Relaxed structures: Mg5Rh6Bi

Films of Mg5Rh6Bi with (010) faces were cut to different thicknesses. Each has the bulk's composition, and bare surfaces. Indices refer to the conventional cell of the ordered crystal (Cmmm). On the cubic axes of the simpler crystal in which Mg and Bi aren't told apart, (010) is of the type {110}. The in-plane lattice was held at the bulk's, and all atoms relaxed.

Mg5Rh6Bi (Cmmm), relaxed in PBEsol:
{"group": "Cmmm", "cell": {"a": 4.419, "b": 13.218, "c": 6.235}, "sites": [["Bi", "2d", 0, 0, 0.5], ["Mg", "2a", 0, 0, 0], ["Mg", "4i", 0, 0.3335, 0], ["Mg", "4j", 0, 0.3278, 0.5], ["Rh", "4l", 0, 0.5, 0.2482], ["Rh", "8n", 0, 0.1665, 0.2471]]}

The (010) surface of Mg5Rh6Bi (Cmmm), 6.6 Å film, relaxed in r2SCAN:
12
Lattice="6.254 0 0 0 4.4335 0 0 0 17.5512" pbc="T T F"
Mg 3.127 0 6.392
Mg 0 0 6.537
Rh 1.53 2.217 6.67
Rh 4.724 2.217 6.67
Rh 1.549 0 8.776
Rh 4.705 0 8.776
Mg 0 2.217 8.776
Bi 3.127 2.217 8.776
Rh 1.53 2.217 10.881
Rh 4.724 2.217 10.881
Mg 0 0 11.014
Mg 3.127 0 11.159

The (010) surface of Mg5Rh6Bi (Cmmm), 6.6 Å film, relaxed in PBEsol:
12
Lattice="6.2354 0 0 0 4.4194 0 0 0 17.5512" pbc="T T F"
Mg 3.118 0 6.387
Mg 0 0 6.521
Rh 1.521 2.21 6.684
Rh 4.714 2.21 6.684
Rh 1.545 0 8.776
Rh 4.691 0 8.776
Mg 0 2.21 8.776
Bi 3.118 2.21 8.776
Rh 1.521 2.21 10.867
Rh 4.714 2.21 10.867
Mg 0 0 11.03
Mg 3.118 0 11.165

The (010) surface of Mg5Rh6Bi (Cmmm), 13.2 Å film, relaxed in r2SCAN:
24
Lattice="6.254 0 0 0 4.4335 0 0 0 24.1599" pbc="T T F"
Mg 3.127 0 6.375
Mg 0 0 6.495
Rh 1.517 2.217 6.688
Rh 4.737 2.217 6.688
Rh 1.543 0 8.73
Rh 4.711 0 8.73
Mg 0 2.217 8.824
Bi 3.127 2.217 8.799
Mg 0 0 10.955
Mg 3.127 0 11.031
Rh 1.548 2.217 10.994
Rh 4.706 2.217 10.994
Mg 3.127 2.217 13.129
Rh 1.548 0 13.166
Rh 4.706 0 13.166
Mg 0 2.217 13.205
Mg 0 0 15.336
Bi 3.127 0 15.361
Rh 1.543 2.217 15.43
Rh 4.711 2.217 15.43
Rh 1.517 0 17.472
Rh 4.737 0 17.472
Mg 0 2.217 17.665
Mg 3.127 2.217 17.785

The (010) surface of Mg5Rh6Bi (Cmmm), 13.2 Å film, relaxed in PBEsol:
24
Lattice="6.2354 0 0 0 4.4194 0 0 0 24.1599" pbc="T T F"
Mg 3.118 0 6.373
Mg 0 0 6.478
Rh 1.506 2.21 6.718
Rh 4.729 2.21 6.718
Rh 1.541 0 8.725
Rh 4.694 0 8.725
Mg 0 2.21 8.846
Bi 3.118 2.21 8.816
Mg 0 0 10.951
Mg 3.118 0 11.025
Rh 1.545 2.21 11.002
Rh 4.691 2.21 11.002
Mg 3.118 2.21 13.135
Rh 1.545 0 13.158
Rh 4.691 0 13.158
Mg 0 2.21 13.208
Mg 0 0 15.314
Bi 3.118 0 15.344
Rh 1.541 2.21 15.435
Rh 4.694 2.21 15.435
Rh 1.506 0 17.442
Rh 4.729 0 17.442
Mg 0 2.21 17.682
Mg 3.118 2.21 17.787

The (010) surface of Mg5Rh6Bi (Cmmm), 19.8 Å film, relaxed in r2SCAN:
36
Lattice="6.254 0 0 0 4.4335 0 0 0 30.7686" pbc="T T F"
Mg 3.127 0 6.365
Mg 0 0 6.493
Rh 1.519 2.217 6.671
Rh 4.735 2.217 6.671
Rh 1.546 0 8.721
Rh 4.708 0 8.721
Mg 0 2.217 8.807
Bi 3.127 2.217 8.784
Mg 0 0 10.952
Mg 3.127 0 11.028
Rh 1.547 2.217 10.978
Rh 4.707 2.217 10.978
Mg 3.127 2.217 13.106
Rh 1.547 0 13.171
Rh 4.707 0 13.171
Mg 0 2.217 13.184
Mg 0 0 15.384
Bi 3.127 0 15.384
Rh 1.55 2.217 15.384
Rh 4.704 2.217 15.384
Rh 1.547 0 17.597
Rh 4.707 0 17.597
Mg 0 2.217 17.584
Mg 3.127 2.217 17.662
Mg 3.127 0 19.74
Mg 0 0 19.817
Rh 1.547 2.217 19.791
Rh 4.707 2.217 19.791
Rh 1.546 0 22.048
Rh 4.708 0 22.048
Mg 0 2.217 21.961
Bi 3.127 2.217 21.985
Rh 1.519 2.217 24.097
Rh 4.735 2.217 24.097
Mg 0 0 24.275
Mg 3.127 0 24.404

The (010) surface of Mg5Rh6Bi (Cmmm), 19.8 Å film, relaxed in PBEsol:
36
Lattice="6.2354 0 0 0 4.4194 0 0 0 30.7686" pbc="T T F"
Mg 3.118 0 6.374
Mg 0 0 6.488
Rh 1.509 2.21 6.712
Rh 4.727 2.21 6.712
Rh 1.543 0 8.728
Rh 4.692 0 8.728
Mg 0 2.21 8.839
Bi 3.118 2.21 8.81
Mg 0 0 10.961
Mg 3.118 0 11.036
Rh 1.544 2.21 10.994
Rh 4.692 2.21 10.994
Mg 3.118 2.21 13.118
Rh 1.542 0 13.179
Rh 4.693 0 13.179
Mg 0 2.21 13.193
Mg 0 0 15.384
Bi 3.118 0 15.384
Rh 1.548 2.21 15.384
Rh 4.687 2.21 15.384
Rh 1.542 0 17.59
Rh 4.693 0 17.59
Mg 0 2.21 17.576
Mg 3.118 2.21 17.651
Mg 3.118 0 19.733
Mg 0 0 19.808
Rh 1.544 2.21 19.774
Rh 4.692 2.21 19.774
Mg 0 2.21 21.929
Rh 1.543 0 22.04
Rh 4.692 0 22.04
Bi 3.118 2.21 21.958
Rh 1.509 2.21 24.057
Rh 4.727 2.21 24.057
Mg 0 0 24.281
Mg 3.118 0 24.394
